Relaxed structures: Rb2SbCl6

The outermost plane of Rb on both faces of a (111) film of Rb2SbCl6 was replaced by Na, K or Cs. The film has 18 atoms in its cell. They relaxed, at the in-plane lattice that an earlier step gave it.

A (111) film of Rb2SbCl6, about 12 Å thick, relaxed in PBEsol:
18
Lattice="7.1507 0 0 -3.5754 6.1927 0 0 0 21.7578" pbc="T T F"
Cl 3.575 0.032 6.534
Cl 1.816 3.08 6.534
Cl 5.335 3.08 6.534
Rb 0 0 6.779
Sb 0 4.128 7.906
Cl 0 2.091 9.404
Rb 3.575 2.064 9.436
Cl -1.764 5.147 9.404
Cl 1.764 5.147 9.404
Rb 0 4.128 12.322
Cl 1.811 1.046 12.353
Cl 5.34 1.046 12.353
Cl 3.575 4.102 12.353
Sb 3.575 2.064 13.851
Rb 0 0 14.979
Cl -1.76 3.113 15.224
Cl 1.76 3.113 15.224
Cl 0 6.16 15.224

A (111) film of Rb2SbCl6, about 12 Å thick, with Na for the outermost Rb, relaxed in PBEsol:
18
Lattice="7.1507 0 0 -3.5754 6.1927 0 0 0 21.6897" pbc="T T F"
Cl 3.575 0.04 6.513
Cl 1.822 3.076 6.513
Cl 5.329 3.076 6.513
Na 0 0 7.51
Sb 0 4.128 7.8
Cl 0 2.082 9.36
Rb 3.575 2.064 9.386
Cl -1.772 5.152 9.36
Cl 1.772 5.152 9.36
Cl 1.803 1.041 12.33
Cl 5.348 1.041 12.33
Rb 0 4.128 12.304
Cl 3.575 4.111 12.33
Sb 3.575 2.064 13.89
Na 0 0 14.18
Cl -1.753 3.116 15.176
Cl 1.753 3.116 15.176
Cl 0 6.153 15.176

A (111) film of Rb2SbCl6, about 12 Å thick, with K for the outermost Rb, relaxed in PBEsol:
18
Lattice="7.1507 0 0 -3.5754 6.1927 0 0 0 21.6897" pbc="T T F"
Cl 3.575 0.034 6.506
Cl 1.817 3.079 6.506
Cl 5.333 3.079 6.506
K 0 0 6.933
Sb 0 4.128 7.859
Cl 0 2.086 9.365
Rb 3.575 2.064 9.402
Cl -1.769 5.15 9.365
Cl 1.769 5.15 9.365
Cl 1.807 1.043 12.324
Cl 5.344 1.043 12.324
Rb 0 4.128 12.288
Cl 3.575 4.107 12.324
Sb 3.575 2.064 13.831
K 0 0 14.757
Cl -1.758 3.114 15.183
Cl 1.758 3.114 15.183
Cl 0 6.158 15.183

A (111) film of Rb2SbCl6, about 12 Å thick, with Cs for the outermost Rb, relaxed in PBEsol:
18
Lattice="7.1507 0 0 -3.5754 6.1927 0 0 0 21.6897" pbc="T T F"
Cs 0 0 6.537
Cl 3.575 0.031 6.496
Cl 1.815 3.081 6.496
Cl 5.336 3.081 6.496
Sb 0 4.128 7.885
Cl 0 2.095 9.375
Rb 3.575 2.064 9.401
Cl -1.761 5.145 9.375
Cl 1.761 5.145 9.375
Cl 1.815 1.048 12.315
Cl 5.336 1.048 12.315
Rb 0 4.128 12.289
Cl 3.575 4.097 12.315
Sb 3.575 2.064 13.804
Cs 0 0 15.152
Cl -1.761 3.112 15.194
Cl 1.761 3.112 15.194
Cl 0 6.161 15.194
